Crystal record: ScInAlN3 (I4mm)

The starting structure is that of ScN (Fm-3m), with 1/3 of the Sc replaced by In and 1/3 of the Sc replaced by Al in one ordered arrangement.

How was it computed?
Quantum ESPRESSO relaxed the cell in PBE, with GBRV 1.5 ultrasoft PBE pseudopotentials, cutoffs of 50 Ry for the orbitals and 400 Ry for the density, and Gaussian smearing of 0.02 eV. That geometry also served for LDA (GPAW). A copy was also relaxed with the machine-learned potential PET-MAD-S 1.6+D3(BJ).

Computing times, on virtual CPUs of a shared server
Method | k-points | One run
PBE (Quantum ESPRESSO) | 9×9×9 | 2.9 min on 4 CPUs
LDA (GPAW) | 9×9×9 | not given
PET-MAD-S 1.6+D3(BJ) | n/a | under 1 s on 1 CPU
One run is the wall time to compute the 6-atom cell from scratch, at fixed geometry with those k-points, plus any analysis of its bands, orbitals and charges, which differs between methods.

A machine-learned potential finds that this structure, once disturbed, distorts and gains at least 12 meV per atom.

What does the calculation predict?
Property | PBE | PET-MAD-S 1.6+D3(BJ) | LDA
Band gap (eV) | 0.87 | n/a | 0.76
Formation energy (eV/atom) | −0.783 | −1.141 | n/a
Volume per atom (Å³) | 11.18 | 10.72 | n/a

In PBE the gap is indirect; the valence edge is mainly N p; the conduction edge is mainly Sc d.

What is known of its stability?
At 0 K, PET-MAD-S 1.6+D3(BJ) finds it unstable, with imaginary vibration at the zone centre (down to 145i cm⁻¹).

Where are the atoms?
The crystal is tetragonal (I4mm). Its primitive cell in JSON:
{"lattice_angstrom": [[-1.5903, 1.5903, 6.6301], [1.5903, -1.5903, 6.6301], [1.5903, 1.5903, -6.6301]], "species": ["N", "N", "N", "Al", "Sc", "In"], "fractional": [[0.8224, 0.8224, 0.0], [0.1693, 0.1693, 0.0], [0.5126, 0.5126, 0.0], [0.6678, 0.6678, 0.0], [0.326, 0.326, 0.0], [0.0018, 0.0018, 0.0]]}